Relaxed structures: PuGa

A uniaxial stress strained PuGa along [110]. Positive strain is tensile. The atoms and the rest of the lattice relaxed, so that the only stress is the imposed one.

PuGa (I4/mmm), spin-polarized, relaxed in r2SCAN (VASP) (doubtful: it relaxed to a cell whose proportions differ from the given one's by over 8%):
{"group": "I4/mmm", "cell": {"a": 6.53, "c": 8.261}, "sites": [["Ga", "8h", 0.2029, 0.2029, 0], ["Pu", "4d", 0, 0.5, 0.25], ["Pu", "4e", 0, 0, 0.3066]]}

PuGa (I4/mmm), +0.75% uniaxial strain along [110], spin-polarized, relaxed in PBEsol (VASP):
{"group": "Fmmm", "cell": {"a": 8.422, "b": 8.756, "c": 8.813}, "sites": [["Ga", "8h", 0, 0.2118, 0], ["Ga", "8i", 0, 0, 0.2125], ["Pu", "8f", 0.25, 0.25, 0.25], ["Pu", "8g", 0.2025, 0, 0.5]]}

PuGa (I4/mmm), +1.5% uniaxial strain along [110], spin-polarized, relaxed in PBEsol (VASP):
{"group": "Fmmm", "cell": {"a": 8.382, "b": 8.764, "c": 8.879}, "sites": [["Ga", "8h", 0, 0.2107, 0], ["Ga", "8i", 0, 0, 0.212], ["Pu", "8f", 0.25, 0.25, 0.25], ["Pu", "8g", 0.2013, 0, 0.5]]}

PuGa (I4/mmm), +2.25% uniaxial strain along [110], spin-polarized, relaxed in PBEsol (VASP):
{"group": "Fmmm", "cell": {"a": 8.342, "b": 8.771, "c": 8.944}, "sites": [["Ga", "8h", 0, 0.2097, 0], ["Ga", "8i", 0, 0, 0.2115], ["Pu", "8f", 0.25, 0.25, 0.25], ["Pu", "8g", 0.2001, 0, 0.5]]}

PuGa (I4/mmm), +2.25% uniaxial strain along [110], spin-polarized, relaxed in r2SCAN (VASP):
{"group": "Fmmm", "cell": {"a": 8.359, "b": 9.103, "c": 9.305}, "sites": [["Ga", "8h", 0, 0.2049, 0], ["Ga", "8i", 0, 0, 0.2056], ["Pu", "8f", 0.25, 0.25, 0.25], ["Pu", "8g", 0.2004, 0, 0.5]]}

PuGa (I4/mmm), +2.25% uniaxial strain along [110], other dimensions held, spin-polarized, relaxed in PBEsol (VASP):
{"group": "Fmmm", "cell": {"a": 8.464, "b": 8.748, "c": 8.944}, "sites": [["Ga", "8h", 0, 0.2105, 0], ["Ga", "8i", 0, 0, 0.2127], ["Pu", "8f", 0.25, 0.25, 0.25], ["Pu", "8g", 0.2022, 0, 0.5]]}
